Relaxed structures: Nb3Cr2N5

In Nb3Cr2N5, every Cr atom was replaced by V or Mo. Each began in the structure of Nb3Cr2N5, and the atoms and the lattice relaxed within its symmetry.

Nb3Mo2N5 (C2/m), held on the lattice of Nb3Cr2N5, relaxed in PBE:
{"group": "C2/m", "cell": {"a": 9.588, "b": 4.312, "c": 6.816, "beta": 134.18}, "sites": [["Mo", "4i", 0.0666, 0.5, 0.3605], ["N", "2b", 0, 0.5, 0], ["N", "4i", 0.1224, 0, 0.4273], ["N", "4i", 0.2065, 0.5, 0.7759], ["Nb", "2a", 0, 0, 0], ["Nb", "4i", 0.199, 0, 0.8141]]}
